Relaxed structures: SiGe7

One point defect at a time was put into SiGe7: Si vacancy; Ge-on-Si antisite; Ge interstitial. The perfect cell has 32 atoms. Its lattice was held, and the atoms relaxed.

SiGe7 (Cm), relaxed in PBE (GPAW):
{"group": "Cm", "cell": {"a": 15.029, "b": 4.034, "c": 6.986, "beta": 117.69}, "sites": [["Ge", "2a", 0.0315, 0.5, 0.8641], ["Ge", "2a", 0.2158, 0, 0.5498], ["Ge", "2a", 0.2189, 0.5, 0.0516], ["Ge", "2a", 0.2805, 0.5, 0.4473], ["Ge", "2a", 0.2825, 0, 0.9489], ["Ge", "2a", 0.4687, 0.5, 0.6312], ["Ge", "2a", 0.4709, 0, 0.1418], ["Si", "2a", 0.0312, 0, 0.3652]]}

A neutral Si vacancy in SiGe7 (Cm), 32-atom cell, relaxed in PBE (GPAW):
31
Lattice="-4.0327 -6.9865 -0.0008 -8.0669 0.0008 -0.0008 -2.0184 3.4929 -13.3085" pbc="T T T"
Ge -8.076 -2.348 -12.827
Ge -10.105 1.167 -12.827
Si -6.015 1.185 -12.832
Ge -12.105 -2.331 -10.851
Ge -6.058 1.161 -10.387
Ge -8.07 -2.314 -10.343
Ge -10.073 1.155 -10.343
Ge -10.175 -1.216 -9.621
Ge -5.967 -1.208 -9.631
Ge -8.064 2.424 -9.631
Ge -4.034 2.329 -9.536
Ge -12.127 -4.655 -7.097
Ge -10.075 -1.158 -7.089
Ge -6.062 -1.189 -7.096
Ge -8.046 -4.645 -7.029
Si -8.07 -2.318 -6.261
Si -2.009 1.156 -6.26
Ge -4.032 -2.328 -6.223
Ge -6.065 1.157 -6.237
Ge -6.041 -5.819 -3.788
Ge -8.059 -2.322 -3.788
Ge -10.085 -5.823 -3.72
Ge -4.033 -2.329 -3.726
Ge -8.05 -4.647 -2.876
Ge -2.008 -1.159 -2.922
Ge -4.043 -4.652 -2.845
Ge -6.05 -1.176 -2.845
Ge -8.107 -4.68 -0.356
Ge -2.03 -1.172 -0.415
Ge -4.044 -4.61 -0.332
Ge -6.015 -1.197 -0.332

A neutral Ge-on-Si antisite in SiGe7 (Cm), 32-atom cell, relaxed in PBE (GPAW):
32
Lattice="-4.0327 -6.9865 -0.0008 -8.0669 0.0008 -0.0008 -2.0184 3.4929 -13.3085" pbc="T T T"
Ge -12.098 -2.326 -12.89
Ge -8.072 -2.331 -12.891
Ge -10.089 1.163 -12.891
Si -6.048 1.166 -12.896
Ge -12.099 -2.327 -10.388
Ge -8.071 -2.331 -10.397
Ge -10.089 1.163 -10.397
Ge -6.048 1.166 -10.438
Ge -6.057 -1.159 -9.566
Ge -8.067 2.322 -9.566
Ge -10.08 -1.161 -9.544
Ge -4.037 2.328 -9.549
Ge -12.124 -4.677 -7.066
Ge -6.079 -1.175 -7.065
Ge -8.042 -4.643 -7.043
Ge -10.055 -1.147 -7.041
Si -8.064 -2.327 -6.241
Ge -4.037 -2.331 -6.245
Ge -6.053 1.163 -6.225
Si -2.014 1.166 -6.24
Ge -6.047 -5.821 -3.788
Ge -8.065 -2.326 -3.788
Ge -4.035 -2.33 -3.754
Ge -10.086 -5.823 -3.733
Ge -8.06 -4.654 -2.929
Ge -4.04 -4.654 -2.905
Ge -6.051 -1.171 -2.905
Ge -2.017 -1.164 -2.925
Ge -8.063 -4.655 -0.431
Ge -4.036 -4.626 -0.403
Ge -6.025 -1.182 -0.403
Ge -2.042 -1.179 -0.42

A neutral Ge interstitial in SiGe7 (Cm), 32-atom cell, relaxed in PBE (GPAW):
33
Lattice="-4.0327 -6.9865 -0.0008 -8.0669 0.0008 -0.0008 -2.0184 3.4929 -13.3085" pbc="T T T"
Si -12.167 -2.296 -12.952
Ge -8.134 -2.288 -12.917
Ge -10.144 1.193 -12.917
Si -6.136 1.186 -12.899
Ge -12.167 -2.296 -10.503
Ge -6.122 1.194 -10.453
Ge -8.127 -2.292 -10.44
Ge -10.144 1.201 -10.44
Ge -10.149 -1.131 -9.666
Ge -6.109 -1.138 -9.618
Ge -8.135 2.372 -9.618
Ge -4.095 2.364 -9.61
Ge -10.043 -1.069 -7.195
Ge -12.168 -4.631 -7.112
Ge -8.126 -4.621 -7.094
Ge -6.123 -1.13 -7.111
Si -8.135 -2.282 -6.274
Ge -3.99 -2.233 -6.31
Ge -6.119 1.196 -6.258
Si -2.072 1.188 -6.273
Ge -6.104 -3.453 -5.134
Ge -6.114 -5.872 -3.799
Ge -10.148 -5.789 -3.783
Ge -8.203 -2.253 -3.799
Ge -4.069 -2.279 -3.767
Ge -8.134 -4.626 -2.961
Ge -4.095 -4.638 -2.936
Ge -6.126 -1.122 -2.936
Ge -2.11 -1.147 -2.799
Ge -8.154 -4.637 -0.448
Ge -4.075 -4.609 -0.424
Ge -6.09 -1.119 -0.424
Ge -2.123 -1.155 -0.331
